Relaxed structures: Pb3Sn2SeTe4

Films of Pb3Sn2SeTe4 with (110) faces were cut to different thicknesses. Each has the bulk's composition, and bare surfaces. Indices refer to the conventional cell of the ordered crystal (I4/mmm). The in-plane lattice was held at the bulk's, and all atoms relaxed.

Pb3Sn2SeTe4 (I4/mmm), relaxed in r2SCAN+rVV10 (our DFT code):
{"group": "I4/mmm", "cell": {"a": 4.501, "c": 31.789}, "sites": [["Pb", "2a", 0, 0, 0], ["Pb", "4e", 0, 0, 0.2014], ["Se", "2b", 0, 0, 0.5], ["Sn", "4e", 0, 0, 0.4048], ["Te", "4e", 0, 0, 0.0998], ["Te", "4e", 0, 0, 0.3038]]}

Pb3Sn2SeTe4 (I4/mmm), relaxed in optB88-vdW (CP2K):
{"group": "I4/mmm", "cell": {"a": 4.604, "c": 32.526}, "sites": [["Pb", "2a", 0, 0, 0], ["Pb", "4e", 0, 0, 0.2014], ["Se", "2b", 0, 0, 0.5], ["Sn", "4e", 0, 0, 0.405], ["Te", "4e", 0, 0, 0.0996], ["Te", "4e", 0, 0, 0.3031]]}

The (110) surface of Pb3Sn2SeTe4 (I4/mmm), 6.3 Å film, relaxed in HSE06 (our DFT code):
20
Lattice="16.2799 -0.0036 0 -1.254 6.2691 0 0 0 16.1575" pbc="T T F"
Te 6.174 1.235 6.422
Te 8.852 5.031 6.422
Te 12.513 2.503 6.537
Te 2.513 3.763 6.537
Se 0 0 6.702
Sn 3.002 0.6 6.739
Pb 9.346 1.869 6.739
Pb -0.627 3.135 6.683
Pb 5.68 4.396 6.739
Sn 12.024 5.665 6.739
Pb 6.307 1.261 9.418
Sn 12.651 2.53 9.419
Sn 2.375 3.735 9.419
Pb 8.719 5.004 9.418
Pb 0 0 9.474
Se -0.627 3.135 9.455
Te 3.14 0.628 9.62
Te 11.886 5.637 9.62
Te 9.479 1.896 9.736
Te 5.547 4.369 9.736

The (110) surface of Pb3Sn2SeTe4 (I4/mmm), 6.3 Å film, relaxed in PBEsol (our DFT code):
20
Lattice="16.0983 0 0 -1.2386 6.1923 0 0 0 16.1575" pbc="T T F"
Te 6.095 1.219 6.383
Te 8.765 4.973 6.383
Te 12.365 2.473 6.495
Te 2.495 3.719 6.495
Se 0 0 6.67
Pb -0.619 3.096 6.71
Sn 2.97 0.594 6.776
Pb 9.237 1.848 6.78
Pb 5.623 4.345 6.78
Sn 11.89 5.598 6.776
Pb 0 0 9.448
Pb 6.242 1.249 9.378
Sn 12.509 2.502 9.381
Sn 2.351 3.69 9.381
Pb 8.617 4.944 9.378
Se -0.619 3.096 9.487
Te 3.114 0.623 9.663
Te 11.746 5.569 9.663
Te 9.385 1.877 9.774
Te 5.475 4.315 9.774

The (110) surface of Pb3Sn2SeTe4 (I4/mmm), 6.3 Å film, relaxed in r2SCAN (our DFT code):
20
Lattice="16.317 -0.0033 0 -1.2567 6.2827 0 0 0 16.1575" pbc="T T F"
Te 6.188 1.238 6.411
Te 8.872 5.042 6.411
Te 12.542 2.509 6.539
Te 2.519 3.771 6.539
Se 0 0 6.709
Sn 3.007 0.602 6.731
Pb 9.368 1.874 6.739
Pb -0.628 3.141 6.67
Pb 5.693 4.406 6.739
Sn 12.053 5.678 6.731
Pb 6.321 1.264 9.419
Sn 12.681 2.537 9.426
Se -0.628 3.141 9.449
Sn 2.379 3.743 9.426
Pb 8.739 5.015 9.419
Pb 0 0 9.487
Te 3.147 0.629 9.618
Te 11.913 5.65 9.618
Te 9.5 1.9 9.746
Te 5.56 4.379 9.746

The (110) surface of Pb3Sn2SeTe4 (I4/mmm), 6.3 Å film, relaxed in r2SCAN+rVV10 (our DFT code):
20
Lattice="16.2092 -0.0033 0 -1.2484 6.2413 0 0 0 16.1575" pbc="T T F"
Te 6.144 1.229 6.401
Te 8.817 5.009 6.401
Te 12.454 2.491 6.537
Te 2.506 3.747 6.537
Se 0 0 6.709
Sn 2.988 0.598 6.736
Pb -0.624 3.121 6.671
Sn 11.973 5.64 6.736
Pb 9.302 1.861 6.751
Pb 5.658 4.377 6.751
Pb 6.283 1.257 9.406
Sn 12.597 2.52 9.422
Se -0.624 3.121 9.448
Sn 2.364 3.718 9.422
Pb 8.678 4.981 9.406
Pb 0 0 9.486
Te 3.131 0.626 9.62
Te 11.83 5.612 9.62
Te 9.441 1.888 9.756
Te 5.52 4.35 9.756

The (110) surface of Pb3Sn2SeTe4 (I4/mmm), 6.3 Å film, relaxed in optB88-vdW (CP2K):
20
Lattice="16.5868 -0.0025 0 -1.2771 6.385 0 0 0 16.1575" pbc="T T F"
Te 6.307 1.261 6.357
Te 9.003 5.121 6.357
Te 12.749 2.55 6.472
Te 2.561 3.832 6.472
Se 0 0 6.682
Sn 3.061 0.612 6.73
Pb 9.528 1.906 6.744
Pb -0.639 3.192 6.658
Pb 5.782 4.477 6.744
Sn 12.249 5.77 6.73
Pb 6.42 1.284 9.413
Sn 12.887 2.578 9.427
Sn 2.422 3.805 9.427
Pb 8.889 5.098 9.413
Pb 0 0 9.499
Se -0.639 3.192 9.475
Te 3.199 0.64 9.686
Te 12.11 5.743 9.686
Te 9.642 1.929 9.8
Te 5.668 4.454 9.8

The (110) surface of Pb3Sn2SeTe4 (I4/mmm), 9.5 Å film, relaxed in r2SCAN+rVV10 (our DFT code):
30
Lattice="16.2092 -0.0033 0 -1.2484 6.2413 0 0 0 19.315" pbc="T T F"
Te 6.116 1.223 6.462
Te 8.845 5.015 6.462
Sn 2.932 0.586 6.642
Pb 9.291 1.858 6.564
Te 12.474 2.495 6.552
Te 2.487 3.743 6.552
Pb 5.67 4.38 6.564
Sn 12.029 5.652 6.642
Se 0 0 6.659
Pb -0.624 3.121 6.738
Pb 0 0 9.657
Te 3.124 0.625 9.657
Pb 6.273 1.255 9.657
Te 9.447 1.89 9.657
Sn 12.558 2.512 9.657
Se -0.624 3.121 9.657
Sn 2.402 3.726 9.657
Te 5.514 4.348 9.657
Pb 8.688 4.983 9.657
Te 11.837 5.613 9.657
Pb -0.624 3.121 12.577
Se 0 0 12.656
Sn 2.932 0.586 12.673
Sn 12.029 5.652 12.673
Pb 9.291 1.858 12.751
Te 12.474 2.495 12.763
Te 2.487 3.743 12.763
Pb 5.67 4.38 12.751
Te 6.116 1.223 12.853
Te 8.845 5.015 12.853

The (110) surface of Pb3Sn2SeTe4 (I4/mmm), 9.5 Å film, relaxed in optB88-vdW (CP2K):
30
Lattice="16.5868 -0.0025 0 -1.2771 6.385 0 0 0 19.315" pbc="T T F"
Te 6.283 1.257 6.389
Te 9.027 5.126 6.389
Pb 9.493 1.899 6.498
Te 12.777 2.556 6.46
Te 2.533 3.827 6.46
Pb 5.816 4.484 6.498
Se 0 0 6.6
Sn 2.982 0.596 6.562
Sn 12.328 5.786 6.562
Pb -0.639 3.192 6.678
Pb 0 0 9.657
Te 3.196 0.639 9.657
Pb 6.415 1.283 9.657
Te 9.656 1.931 9.657
Sn 12.854 2.571 9.657
Se -0.639 3.192 9.657
Sn 2.456 3.811 9.657
Te 5.654 4.451 9.657
Pb 8.895 5.099 9.657
Te 12.113 5.743 9.657
Pb -0.639 3.192 12.637
Se 0 0 12.714
Sn 2.982 0.596 12.753
Pb 9.493 1.899 12.817
Pb 5.816 4.484 12.817
Sn 12.328 5.786 12.753
Te 6.283 1.257 12.926
Te 12.777 2.556 12.855
Te 2.533 3.827 12.855
Te 9.027 5.126 12.926

The (110) surface of Pb3Sn2SeTe4 (I4/mmm), 12.6 Å film, relaxed in HSE06 (our DFT code):
40
Lattice="16.2799 -0.0036 0 -1.254 6.2691 0 0 0 22.4725" pbc="T T F"
Te 6.167 1.234 6.308
Te 8.859 5.032 6.308
Te 12.519 2.504 6.433
Te 2.507 3.761 6.433
Sn 2.986 0.597 6.637
Pb 9.333 1.867 6.573
Pb 5.693 4.399 6.573
Sn 12.04 5.668 6.637
Se 0 0 6.663
Pb -0.627 3.135 6.672
Pb 6.298 1.26 9.377
Sn 12.636 2.528 9.366
Sn 2.39 3.738 9.366
Pb 8.728 5.006 9.377
Pb 0 0 9.494
Se -0.627 3.135 9.484
Te 3.144 0.629 9.55
Te 9.487 1.898 9.605
Te 5.539 4.368 9.605
Te 11.881 5.637 9.55
Te 6.166 1.233 12.867
Te 12.508 2.502 12.922
Te 2.517 3.763 12.922
Te 8.86 5.032 12.867
Se 0 0 12.988
Pb -0.627 3.135 12.979
Sn 3.017 0.603 13.106
Pb 9.355 1.871 13.095
Pb 5.671 4.394 13.095
Sn 12.009 5.662 13.106
Pb 0 0 15.8
Sn 12.667 2.534 15.836
Se -0.627 3.135 15.809
Sn 2.359 3.732 15.836
Pb 6.32 1.264 15.9
Pb 8.706 5.001 15.9
Te 3.134 0.627 16.039
Te 11.892 5.639 16.039
Te 9.486 1.897 16.164
Te 5.54 4.368 16.164

The (110) surface of Pb3Sn2SeTe4 (I4/mmm), 12.6 Å film, relaxed in PBEsol (our DFT code):
40
Lattice="16.0983 0 0 -1.2386 6.1923 0 0 0 22.4725" pbc="T T F"
Te 6.078 1.216 6.346
Te 8.781 4.977 6.346
Te 12.376 2.475 6.483
Te 2.484 3.717 6.483
Se 0 0 6.722
Sn 2.95 0.59 6.743
Pb 9.231 1.846 6.659
Pb 5.629 4.346 6.659
Sn 11.91 5.602 6.743
Pb -0.619 3.096 6.778
Pb 6.241 1.248 9.418
Sn 12.502 2.501 9.446
Sn 2.358 3.692 9.446
Pb 8.619 4.944 9.418
Pb 0 0 9.581
Se -0.619 3.096 9.607
Te 3.118 0.624 9.673
Te 9.395 1.879 9.692
Te 5.465 4.313 9.692
Te 11.742 5.569 9.673
Te 6.085 1.217 12.78
Te 12.361 2.472 12.8
Te 2.499 3.72 12.8
Te 8.775 4.975 12.78
Se 0 0 12.865
Pb -0.619 3.096 12.892
Sn 2.977 0.595 13.026
Sn 11.883 5.597 13.026
Pb 9.238 1.848 13.055
Pb 5.621 4.344 13.055
Pb 0 0 15.694
Sn 12.529 2.506 15.729
Sn 2.331 3.686 15.729
Pb 6.248 1.25 15.814
Se -0.619 3.096 15.75
Pb 8.611 4.943 15.814
Te 3.103 0.621 15.989
Te 11.757 5.572 15.989
Te 9.401 1.88 16.127
Te 5.459 4.312 16.127

The (110) surface of Pb3Sn2SeTe4 (I4/mmm), 12.6 Å film, relaxed in r2SCAN (our DFT code):
40
Lattice="16.317 -0.0033 0 -1.2567 6.2827 0 0 0 22.4725" pbc="T T F"
Te 6.179 1.236 6.295
Te 8.881 5.043 6.295
Te 12.55 2.51 6.429
Te 2.51 3.769 6.429
Sn 2.988 0.598 6.629
Pb 9.355 1.871 6.564
Pb 5.706 4.408 6.564
Sn 12.072 5.682 6.629
Se 0 0 6.673
Pb -0.628 3.141 6.675
Pb 6.311 1.262 9.378
Sn 12.663 2.533 9.37
Sn 2.397 3.746 9.37
Pb 8.75 5.017 9.378
Pb 0 0 9.519
Se -0.628 3.141 9.497
Te 3.15 0.63 9.551
Te 9.508 1.902 9.61
Te 5.552 4.378 9.61
Te 11.911 5.649 9.551
Te 6.18 1.236 12.863
Te 12.539 2.508 12.922
Te 2.521 3.771 12.922
Te 8.88 5.043 12.863
Se 0 0 12.975
Pb -0.628 3.141 12.954
Sn 3.025 0.605 13.103
Pb 9.378 1.876 13.095
Pb 5.682 4.404 13.095
Sn 12.035 5.674 13.103
Pb 0 0 15.798
Sn 12.701 2.54 15.843
Se -0.628 3.141 15.8
Sn 2.36 3.739 15.843
Pb 6.334 1.267 15.908
Pb 8.726 5.012 15.908
Te 3.139 0.628 16.044
Te 11.922 5.652 16.044
Te 9.509 1.902 16.178
Te 5.551 4.377 16.178

The (110) surface of Pb3Sn2SeTe4 (I4/mmm), 12.6 Å film, relaxed in r2SCAN+rVV10 (our DFT code):
40
Lattice="16.2092 -0.0033 0 -1.2484 6.2413 0 0 0 22.4725" pbc="T T F"
Te 6.131 1.226 6.327
Te 8.83 5.012 6.327
Te 12.464 2.493 6.472
Te 2.497 3.745 6.472
Pb 9.292 1.859 6.605
Pb 5.669 4.379 6.605
Se 0 0 6.715
Sn 2.967 0.593 6.677
Pb -0.624 3.121 6.724
Sn 11.994 5.645 6.677
Pb 6.274 1.255 9.41
Sn 12.581 2.516 9.422
Sn 2.38 3.722 9.422
Pb 8.687 4.983 9.41
Pb 0 0 9.571
Te 3.133 0.627 9.605
Te 9.449 1.89 9.65
Se -0.624 3.121 9.552
Te 5.512 4.348 9.65
Te 11.828 5.611 9.605
Te 6.136 1.227 12.823
Te 8.825 5.011 12.823
Se 0 0 12.92
Te 12.452 2.491 12.868
Pb -0.624 3.121 12.901
Te 2.509 3.747 12.868
Sn 3.004 0.601 13.05
Pb 9.311 1.862 13.062
Pb 5.65 4.376 13.062
Sn 11.957 5.637 13.05
Pb 0 0 15.748
Sn 12.618 2.524 15.795
Se -0.624 3.121 15.757
Sn 2.343 3.714 15.795
Pb 6.293 1.259 15.867
Pb 8.668 4.979 15.867
Te 3.121 0.624 16.001
Te 11.84 5.614 16.001
Te 9.454 1.891 16.146
Te 5.507 4.347 16.146

The (110) surface of Pb3Sn2SeTe4 (I4/mmm), 12.6 Å film, relaxed in optB88-vdW (CP2K):
40
Lattice="16.5868 -0.0025 0 -1.2771 6.385 0 0 0 22.4725" pbc="T T F"
Te 6.299 1.26 6.202
Te 9.011 5.123 6.202
Te 12.765 2.553 6.325
Te 2.545 3.829 6.325
Pb 9.515 1.903 6.515
Pb 5.795 4.479 6.515
Se 0 0 6.623
Sn 3.029 0.606 6.577
Pb -0.639 3.192 6.636
Sn 12.28 5.777 6.577
Pb 6.418 1.284 9.328
Sn 12.87 2.574 9.344
Sn 2.439 3.808 9.344
Pb 8.892 5.099 9.328
Pb 0 0 9.516
Se -0.639 3.192 9.506
Te 3.204 0.641 9.566
Te 9.652 1.931 9.608
Te 5.657 4.452 9.608
Te 12.106 5.742 9.566
Te 6.296 1.259 12.865
Te 12.744 2.549 12.907
Te 2.565 3.833 12.907
Te 9.014 5.123 12.865
Se 0 0 12.966
Pb -0.639 3.192 12.956
Sn 3.078 0.616 13.129
Pb 9.53 1.906 13.145
Pb 5.779 4.476 13.145
Sn 12.232 5.767 13.129
Pb 0 0 15.836
Se -0.639 3.192 15.85
Sn 12.919 2.584 15.896
Sn 2.391 3.798 15.896
Pb 6.433 1.287 15.957
Pb 8.877 5.096 15.957
Te 3.183 0.637 16.148
Te 12.126 5.746 16.148
Te 9.649 1.93 16.271
Te 5.66 4.452 16.271
